Computed properties of Ba4Hf2ZrPbO12 (I4/mmm)

This crystal was derived from Ba2HfTiO6 (Pm; itself made from BaTiO3 by substitution) by replacing Ti by Pb, then replacing 50% of the Pb by Zr in an ordered pattern.

The geometry is from PBE (420 eV cutoff) under symmetry constraints. Single-point runs followed with the hybrid HSE03. Values from the machine-learned potential SevenNet-l3i5+D3(BJ) follow a separate relaxation.

Computing times, on virtual CPUs of a shared Intel Xeon (Granite Rapids) server
Method | k-points | One run
PBE | 4×4×4 | 46 s on 1 CPU
r2SCAN | 4×4×4 | 50 s on 1 CPU
HSE03 | 2×2×2 | 3 min on 1 CPU
SevenNet-l3i5+D3(BJ) | n/a | 1.4 s on 1 CPU
One run is the wall time to compute the 20-atom cell from scratch, at fixed geometry with those k-points, plus any analysis of its bands, orbitals and charges, which differs between methods.

Spin-orbit coupling is left out of the properties listed below, though the crystal holds Pb.

data_Ba4Hf2ZrPbO12
_symmetry_space_group_name_H-M 'I4/mmm'
_symmetry_Int_Tables_number 139
_cell_length_a 5.995
_cell_length_b 5.995
_cell_length_c 16.978
_cell_angle_alpha 90
_cell_angle_beta 90
_cell_angle_gamma 90
loop_
_atom_site_label
_atom_site_fract_x
_atom_site_fract_y
_atom_site_fract_z
O1 0.25 0.25 0.25
O2 0 0 0.374
O3 0 0 0.1287
O4 0.2556 0.2556 0
Zr1 0 0 0.5
Pb1 0 0 0
Ba1 0 0.5 0.1262
Hf1 0 0 0.2512

Hf has 6 O at 2.08 to 2.12 Å; Zr has 6 O at 2.07 to 2.14 Å; Pb has 6 O at 2.17 to 2.18 Å.

At 0 K, PBE finds it unstable, with imaginary vibration at the zone centre (down to 84i cm⁻¹).

Property | PBE | HSE03 | SevenNet-l3i5+D3(BJ)
Band gap (eV) | 2.30 | 3.48 | n/a
Formation energy (eV/atom) | −2.901 | n/a | −3.020
Volume per atom (Å³) | 15.25 | n/a | 15.05
Bulk modulus (GPa) | 140 | n/a | 150
Harmonic-mean electron mass (m_e) | 0.556 | n/a | n/a

In PBE the gap is indirect; the valence edge is mainly O p; the conduction edge is mainly O p and Pb s.